Relaxed structures: C12H12N2Te2

Hydrostatic pressure was applied to C12H12N2Te2. The atoms and the lattice relaxed at each pressure.

C12H12N2Te2 (P-1), at 2 GPa, relaxed in HSE06+D3(BJ):
{"group": "P-1", "cell": {"a": 6.455, "b": 7.107, "c": 7.357, "alpha": 64.27, "beta": 67.76, "gamma": 88.83}, "sites": [["C", "2i", 0.0202, 0.6791, 0.6293], ["C", "2i", 0.0642, 0.2083, 0.5294], ["C", "2i", 0.0762, 0.8442, 0.2536], ["C", "2i", 0.2915, 0.7915, 0.2002], ["C", "2i", 0.2927, 0.1479, 0.468], ["C", "2i", 0.3598, 0.6848, 0.3692], ["H", "2i", 0.0158, 0.9276, 0.1266], ["H", "2i", 0.3144, 0.0341, 0.614], ["H", "2i", 0.3175, 0.0752, 0.3592], ["H", "2i", 0.4037, 0.8334, 0.0312], ["H", "2i", 0.4278, 0.2849, 0.3805], ["H", "2i", 0.4722, 0.357, 0.6639], ["N", "2i", 0.2256, 0.6271, 0.5799], ["Te", "2i", 0.1793, 0.4151, 0.034]]}

C12H12N2Te2 (P-1), at 4 GPa, relaxed in rVV10:
{"group": "P-1", "cell": {"a": 6.375, "b": 6.97, "c": 7.292, "alpha": 64.42, "beta": 68.07, "gamma": 89.83}, "sites": [["C", "2i", 0.0131, 0.6779, 0.6297], ["C", "2i", 0.0672, 0.2047, 0.5345], ["C", "2i", 0.0778, 0.849, 0.2459], ["C", "2i", 0.2955, 0.7942, 0.194], ["C", "2i", 0.2968, 0.1395, 0.4775], ["C", "2i", 0.3624, 0.6846, 0.3671], ["H", "2i", 0.0186, 0.9346, 0.116], ["H", "2i", 0.3138, 0.022, 0.6282], ["H", "2i", 0.3225, 0.0654, 0.3666], ["H", "2i", 0.4112, 0.8379, 0.023], ["H", "2i", 0.438, 0.2789, 0.3897], ["H", "2i", 0.4668, 0.3563, 0.6645], ["N", "2i", 0.2223, 0.6236, 0.5817], ["Te", "2i", 0.1919, 0.4197, 0.0256]]}

C12H12N2Te2 (P-1), at 6 GPa, relaxed in r2SCAN+D3(BJ):
{"group": "P-1", "cell": {"a": 6.335, "b": 6.717, "c": 7.214, "alpha": 63.87, "beta": 67.4, "gamma": 89.64}, "sites": [["C", "2i", 0.0188, 0.6807, 0.6284], ["C", "2i", 0.0642, 0.2064, 0.5363], ["C", "2i", 0.0796, 0.8417, 0.2427], ["C", "2i", 0.2958, 0.1427, 0.477], ["C", "2i", 0.3006, 0.7913, 0.1891], ["C", "2i", 0.3703, 0.6889, 0.3625], ["H", "2i", 0.0153, 0.9151, 0.1141], ["H", "2i", 0.3096, 0.0145, 0.6282], ["H", "2i", 0.327, 0.075, 0.3584], ["H", "2i", 0.4157, 0.8329, 0.0165], ["H", "2i", 0.4358, 0.2874, 0.3943], ["H", "2i", 0.4564, 0.3476, 0.6702], ["N", "2i", 0.2295, 0.6284, 0.5792], ["Te", "2i", 0.1874, 0.4164, 0.0269]]}

C12H12N2Te2 (P-1), at 6 GPa, relaxed in HSE06+D3(BJ):
{"group": "P-1", "cell": {"a": 6.315, "b": 6.69, "c": 7.17, "alpha": 64.05, "beta": 67.32, "gamma": 89.64}, "sites": [["C", "2i", 0.0202, 0.6808, 0.6274], ["C", "2i", 0.0633, 0.2066, 0.537], ["C", "2i", 0.0803, 0.8415, 0.2412], ["C", "2i", 0.2955, 0.1435, 0.4757], ["C", "2i", 0.3019, 0.7914, 0.1868], ["C", "2i", 0.3716, 0.689, 0.3604], ["H", "2i", 0.0161, 0.9148, 0.112], ["H", "2i", 0.3102, 0.0152, 0.6267], ["H", "2i", 0.326, 0.0754, 0.3565], ["H", "2i", 0.4174, 0.8329, 0.0132], ["H", "2i", 0.4356, 0.2888, 0.3924], ["H", "2i", 0.4547, 0.3481, 0.6727], ["N", "2i", 0.2311, 0.629, 0.5774], ["Te", "2i", 0.1856, 0.4151, 0.0276]]}

C12H12N2Te2 (P-1), at 8 GPa, relaxed in r2SCAN+D3(BJ):
{"group": "P-1", "cell": {"a": 6.292, "b": 6.595, "c": 7.145, "alpha": 63.67, "beta": 67.19, "gamma": 89.81}, "sites": [["C", "2i", 0.0188, 0.6809, 0.6276], ["C", "2i", 0.0631, 0.2054, 0.5396], ["C", "2i", 0.0825, 0.8412, 0.2375], ["C", "2i", 0.2955, 0.1401, 0.481], ["C", "2i", 0.3052, 0.7911, 0.1841], ["C", "2i", 0.3745, 0.6896, 0.3597], ["H", "2i", 0.0185, 0.9119, 0.1074], ["H", "2i", 0.3055, 0.006, 0.6347], ["H", "2i", 0.3299, 0.0752, 0.3582], ["H", "2i", 0.4219, 0.8327, 0.0097], ["H", "2i", 0.4372, 0.2866, 0.4006], ["H", "2i", 0.4506, 0.3456, 0.6727], ["N", "2i", 0.231, 0.6282, 0.5784], ["Te", "2i", 0.1901, 0.4183, 0.0241]]}

C12H12N2Te2 (P-1), at 8 GPa, relaxed in rVV10:
{"group": "P-1", "cell": {"a": 6.32, "b": 6.651, "c": 7.174, "alpha": 116.24, "beta": 112.72, "gamma": 90.03}, "sites": [["C", "2i", 0.0149, 0.6798, 0.3722], ["C", "2i", 0.0644, 0.2042, 0.4589], ["C", "2i", 0.0826, 0.844, 0.7643], ["C", "2i", 0.296, 0.1371, 0.5154], ["C", "2i", 0.3045, 0.7924, 0.8169], ["C", "2i", 0.3725, 0.6894, 0.6404], ["H", "2i", 0.02, 0.9163, 0.8958], ["H", "2i", 0.3046, 0.0035, 0.3605], ["H", "2i", 0.3306, 0.0721, 0.6386], ["H", "2i", 0.4222, 0.8345, 0.9916], ["H", "2i", 0.4391, 0.2828, 0.596], ["H", "2i", 0.4524, 0.3455, 0.3275], ["N", "2i", 0.2275, 0.6268, 0.4206], ["Te", "2i", 0.1951, 0.4196, 0.9791]]}

C12H12N2Te2 (P-1), at 8 GPa, relaxed in HSE06+D3(BJ):
{"group": "P-1", "cell": {"a": 6.272, "b": 6.562, "c": 7.106, "alpha": 63.83, "beta": 67.12, "gamma": 89.8}, "sites": [["C", "2i", 0.0199, 0.6811, 0.6262], ["C", "2i", 0.0626, 0.2057, 0.5407], ["C", "2i", 0.0828, 0.8406, 0.2359], ["C", "2i", 0.2957, 0.1411, 0.4801], ["C", "2i", 0.3061, 0.7907, 0.1819], ["C", "2i", 0.3759, 0.6902, 0.3576], ["H", "2i", 0.018, 0.9096, 0.1056], ["H", "2i", 0.3071, 0.0067, 0.6332], ["H", "2i", 0.3291, 0.0761, 0.3564], ["H", "2i", 0.423, 0.8318, 0.0067], ["H", "2i", 0.4374, 0.2885, 0.3992], ["H", "2i", 0.4486, 0.345, 0.6756], ["N", "2i", 0.2323, 0.6292, 0.5767], ["Te", "2i", 0.1879, 0.4153, 0.0257]]}
